Computed properties of AgCuAs2Se2 (Pmn21)

AgCuAs2Se2 was built from AgCuAs2S2 (Pmn21; itself made from CuAsS by substitution) by replacing S by Se.

PBE: plane-wave DFT, gave the structure
PET-OMat-S: machine-learned potential, relaxed for itself
r2SCAN+D4: meta-GGA DFT, relaxed for itself

Computing times, on virtual CPUs of a shared Intel Xeon (Granite Rapids) server
Method | k-points | One run
PBE | 8×3×5 | 4.4 min on 1 CPU
r2SCAN+D4 | 8×3×5 | 2.3 min on 2 CPUs
PET-OMat-S | n/a | under 1 s on 1 CPU
One run is the wall time to compute the 12-atom cell from scratch, at fixed geometry with those k-points, plus any analysis of its bands, orbitals and charges, which differs between methods.

The density of states is a broadened average over interpolated bands, and can be 20% or more from the value at the Fermi level itself.

data_AgCuAs2Se2
_symmetry_space_group_name_H-M 'Pmn21'
_symmetry_Int_Tables_number 31
_cell_length_a 4.059
_cell_length_b 12.251
_cell_length_c 5.846
_cell_angle_alpha 90
_cell_angle_beta 90
_cell_angle_gamma 90
loop_
_atom_site_label
_atom_site_fract_x
_atom_site_fract_y
_atom_site_fract_z
Se1 0 0.0767 0.3426
Se2 0 0.5991 0.1944
Cu1 0 0.9229 0.0736
As1 0 0.2475 0.1244
As2 0 0.7796 0.3564
Ag1 0 0.4081 0.4085

Property | PBE | PET-OMat-S | r2SCAN+D4
Formation energy (eV/atom) | −0.093 | −0.085 | −0.108
Volume per atom (Å³) | 24.23 | 24.10 | 23.06
Bulk modulus (GPa) | n/a | 51 | n/a
Density of states within 0.4 eV of E_F (states/eV per atom) | 0.16 | n/a | 0.11

It has no band gap in PBE, and the states at the Fermi level are mainly As p and Se p.

At 0 K, PET-OMat-S finds no imaginary vibration in a supercell of 48 atoms.